Computed properties of V2Ta5NbS12 (P321)

This crystal was built from CoTa3S6 (P6322) by replacing 16.7% of the Ta by Nb in an ordered pattern, then replacing Co by V.

VASP relaxed the cell in PBEsol, with PBE PAW potentials (S, V_sv, Nb_sv, Ta_pv), a 500 eV cutoff, Gaussian smearing of 0.1 eV. A copy was also relaxed with the machine-learned potential MACE-MPA-0.

Computing times, on virtual CPUs of a shared server
Method | k-points | One run
PBEsol (VASP) | 7×7×3 | 3.7 min on 16 CPUs
MACE-MPA-0 | n/a | under 1 s on 1 CPU
One run is the wall time to compute the 20-atom cell from scratch, at fixed geometry with those k-points, plus any analysis of its bands, orbitals and charges, which differs between methods.

The density of states is a broadened average over interpolated bands, and can be 20% or more from the value at the Fermi level itself. The formation energy's elemental references include the S8 molecule. Bulk V2Ta5NbS12 was computed with parallel spins. At its relaxed geometry under PBEsol, one antiparallel start ends within 15 meV per magnetic atom, so the true order is left open.

Trigonal, P321 (No. 150), with a = 5.701 Å, c = 12.058 Å
S 6g (0.3326, 0.3339, 0.3699), 6g (0.0009, 0.3326, 0.1301)
V 2d (1/3, 2/3, 1/4)
Nb 1b (0, 0, 1/2)
Ta 1a (0, 0, 0), 2d (2/3, 1/3, 0.0019), 2d (2/3, 1/3, 0.4981)

At 0 K, MACE-MPA-0 finds no imaginary vibration in a supercell of 80 atoms.

Property | PBEsol | MACE-MPA-0
Formation energy (eV/atom) | −1.249 | −1.137
Spin moment per atom (μB) | 0.20 | n/a
Volume per atom (Å³) | 16.97 | 17.50
Bulk modulus (GPa) | n/a | 101
Density of states within 0.4 eV of E_F (states/eV per atom) | 0.17 | n/a

It has no band gap in PBEsol, and the states at the Fermi level are mainly V d and Ta d.